Trigonal CdTi2SnO6 from first principles

The starting structure is that of CdTiO3 (R-3), with half of the Cd replaced by Sn in one ordered arrangement.

How was it computed?
Structure relaxed by PBEsol in the program VASP. Also run on that structure: the hybrid HSE06 (VASP). Relaxed separately: the machine-learned potential SevenNet-0.

Computing times, on virtual CPUs of a shared server
Method | k-points | One run
PBEsol (VASP) | 5×5×5 | 3.8 min on 1 CPU
LAK (VASP) | 5×5×5 | 5 min on 2 CPUs
HSE06 (VASP) | 3×3×3 | 7.2 min on 4 CPUs
SevenNet-0 | n/a | under 1 s on 1 CPU
One run is the wall time to compute the 10-atom cell from scratch, at fixed geometry with those k-points, plus any analysis of its bands, orbitals and charges, which differs between methods.

The HSE06 k-mesh misses a band edge, which was reached by a step of 0.39 eV along the PBEsol bands.

Where are the atoms?
The crystal is trigonal (R3). Its primitive cell in JSON:
{"lattice_angstrom": [[-5.1322, 2.6348, 1.5212], [-5.1322, 0.0, -3.0424], [-5.1322, -2.6348, 1.5212]], "species": ["O", "O", "O", "O", "O", "O", "Ti", "Ti", "Cd", "Sn"], "fractional": [[0.9795, 0.563, 0.1774], [0.1774, 0.9795, 0.563], [0.563, 0.1774, 0.9795], [0.0464, 0.4378, 0.8021], [0.4378, 0.8021, 0.0464], [0.8021, 0.0464, 0.4378], [0.1505, 0.1505, 0.1505], [0.8473, 0.8473, 0.8473], [0.3623, 0.3623, 0.3623], [0.6336, 0.6336, 0.6336]]}

What does the calculation predict?
Band gap (eV): PBEsol gives 1.39, HSE06 gives 2.38
Formation energy (eV/atom): PBEsol gives −2.346, SevenNet-0 gives −2.286
Volume per atom (Å³): PBEsol gives 12.34, SevenNet-0 gives 13.01
Bulk modulus (GPa): SevenNet-0 gives 91

In PBEsol the gap is indirect; the valence edge is mainly O p and Sn s; the conduction edge is mainly Ti d.

What is known of its stability?
At 0 K, SevenNet-0 finds no imaginary vibration in a supercell of 80 atoms.